Relaxed structures: Cu2Sb

Films of Cu2Sb with (100) faces were cut to different thicknesses. Each has the bulk's composition, and bare surfaces. The in-plane lattice was held at the bulk's, and all atoms relaxed.

The (100) surface of Cu2Sb (P4/nmm), 4.0 Å film, relaxed in PBEsol (GPAW):
6
Lattice="3.9607 0 0 0 6.0508 0 0 0 14.9786" pbc="T T F"
Sb 1.98 4.519 6
Cu 0 0.047 6.794
Cu 1.98 2.287 7.356
Cu 0 3.764 7.623
Cu 1.98 6.004 8.185
Sb 0 1.532 8.979

The (100) surface of Cu2Sb (P4/nmm), 5.9 Å film, relaxed in PBEsol (GPAW):
9
Lattice="3.9607 0 0 0 6.0508 0 0 0 16.9572" pbc="T T F"
Sb 1.98 4.318 6.398
Cu 1.98 1.66 6.705
Cu 0 6 6.669
Sb 0 1.845 8.479
Cu 0 4.328 8.479
Cu 1.98 5.942 8.479
Cu 1.98 1.66 10.252
Cu 0 6 10.288
Sb 1.98 4.318 10.559

The (100) surface of Cu2Sb (P4/nmm), 7.9 Å film, relaxed in PBEsol (GPAW):
12
Lattice="3.9607 0 0 0 6.0508 0 0 0 18.9358" pbc="T T F"
Sb 1.98 4.33 6.418
Cu 1.98 1.651 6.693
Cu 0 6.016 6.665
Sb 0 1.87 8.413
Cu 0 4.401 8.523
Cu 1.98 5.981 8.544
Cu 0 0.07 10.392
Cu 1.98 1.65 10.413
Sb 1.98 4.181 10.523
Cu 0 4.399 12.243
Cu 1.98 0.035 12.271
Sb 0 1.721 12.518

The (100) surface of Cu2Sb (P4/nmm), 9.9 Å film, relaxed in PBEsol (GPAW):
15
Lattice="3.9607 0 0 0 6.0508 0 0 0 20.9144" pbc="T T F"
Sb 1.98 4.349 6.416
Cu 1.98 1.684 6.723
Cu 0 6.038 6.651
Sb 0 1.832 8.483
Cu 0 4.375 8.462
Cu 1.98 5.982 8.53
Cu 1.98 1.568 10.457
Sb 1.98 4.174 10.457
Cu 0 6.012 10.457
Sb 0 1.832 12.432
Cu 1.98 5.982 12.384
Cu 0 4.375 12.452
Cu 1.98 1.684 14.191
Cu 0 6.038 14.263
Sb 1.98 4.349 14.498
